Relaxed structures: SrSnS3

A uniaxial stress strained SrSnS3 along [100]. Positive strain is tensile. Indices refer to the conventional cell of the ordered crystal (Pnma). The atoms and the rest of the lattice relaxed, so that the only stress is the imposed one.

SrSnS3 (Pnma), relaxed in PBE+D3(BJ) (CP2K):
{"group": "Pnma", "cell": {"a": 8.154, "b": 3.91, "c": 14.249}, "sites": [["S", "4c", 0.031, 0.25, 0.6066], ["S", "4c", 0.1448, 0.25, 0.0023], ["S", "4c", 0.1946, 0.75, 0.7812], ["Sn", "4c", 0.1744, 0.25, 0.4384], ["Sr", "4c", 0.0845, 0.75, 0.1768]]}

SrSnS3 (Pnma), +1.5% uniaxial strain along [100], relaxed in PBEsol (GPAW):
{"group": "Pnma", "cell": {"a": 8.243, "b": 3.855, "c": 14.026}, "sites": [["S", "4c", 0.0274, 0.25, 0.6061], ["S", "4c", 0.1475, 0.25, 0.0039], ["S", "4c", 0.1995, 0.75, 0.7824], ["Sn", "4c", 0.1735, 0.25, 0.441], ["Sr", "4c", 0.0787, 0.75, 0.177]]}

SrSnS3 (Pnma), +1.5% uniaxial strain along [100], relaxed in PBE+D3(BJ) (CP2K):
{"group": "Pnma", "cell": {"a": 8.277, "b": 3.896, "c": 14.165}, "sites": [["S", "4c", 0.0288, 0.25, 0.6069], ["S", "4c", 0.1459, 0.25, 0.0032], ["S", "4c", 0.1969, 0.75, 0.781], ["Sn", "4c", 0.174, 0.25, 0.4391], ["Sr", "4c", 0.0811, 0.75, 0.177]]}

SrSnS3 (Pnma), +3% uniaxial strain along [100], relaxed in PBEsol (GPAW):
{"group": "Pnma", "cell": {"a": 8.365, "b": 3.843, "c": 13.943}, "sites": [["S", "4c", 0.0249, 0.25, 0.6062], ["S", "4c", 0.1486, 0.25, 0.005], ["S", "4c", 0.2025, 0.75, 0.7821], ["Sn", "4c", 0.1733, 0.25, 0.4419], ["Sr", "4c", 0.0737, 0.75, 0.1775]]}

SrSnS3 (Pnma), +3% uniaxial strain along [100], relaxed in PBE+D3(BJ) (CP2K):
{"group": "Pnma", "cell": {"a": 8.4, "b": 3.884, "c": 14.081}, "sites": [["S", "4c", 0.0264, 0.25, 0.607], ["S", "4c", 0.1469, 0.25, 0.0041], ["S", "4c", 0.1998, 0.75, 0.7806], ["Sn", "4c", 0.1738, 0.25, 0.4399], ["Sr", "4c", 0.0767, 0.75, 0.1773]]}

SrSnS3 (Pnma), +4.5% uniaxial strain along [100], relaxed in PBEsol (GPAW):
{"group": "Pnma", "cell": {"a": 8.487, "b": 3.833, "c": 13.864}, "sites": [["S", "4c", 0.0223, 0.25, 0.606], ["S", "4c", 0.1497, 0.25, 0.006], ["S", "4c", 0.206, 0.75, 0.7818], ["Sn", "4c", 0.1731, 0.25, 0.4429], ["Sr", "4c", 0.068, 0.75, 0.1779]]}

SrSnS3 (Pnma), +4.5% uniaxial strain along [100], relaxed in PBE+D3(BJ) (CP2K):
{"group": "Pnma", "cell": {"a": 8.522, "b": 3.874, "c": 13.997}, "sites": [["S", "4c", 0.0238, 0.25, 0.6069], ["S", "4c", 0.1479, 0.25, 0.0051], ["S", "4c", 0.2029, 0.75, 0.7802], ["Sn", "4c", 0.1737, 0.25, 0.4408], ["Sr", "4c", 0.0716, 0.75, 0.1777]]}

SrSnS3 (Pnma), +4.5% uniaxial strain along [100], other dimensions held, relaxed in PBEsol (GPAW):
{"group": "Pnma", "cell": {"a": 8.487, "b": 3.868, "c": 14.111}, "sites": [["S", "4c", 0.0225, 0.25, 0.6045], ["S", "4c", 0.1499, 0.25, 0.0053], ["S", "4c", 0.2073, 0.75, 0.7836], ["Sn", "4c", 0.1732, 0.25, 0.4433], ["Sr", "4c", 0.0678, 0.75, 0.1785]]}

SrSnS3 (Pnma), +4.5% uniaxial strain along [100], other dimensions held, relaxed in PBE+D3(BJ) (CP2K):
{"group": "Pnma", "cell": {"a": 8.522, "b": 3.91, "c": 14.248}, "sites": [["S", "4c", 0.0244, 0.25, 0.6056], ["S", "4c", 0.148, 0.25, 0.0042], ["S", "4c", 0.2038, 0.75, 0.7819], ["Sn", "4c", 0.1738, 0.25, 0.441], ["Sr", "4c", 0.0718, 0.75, 0.1783]]}
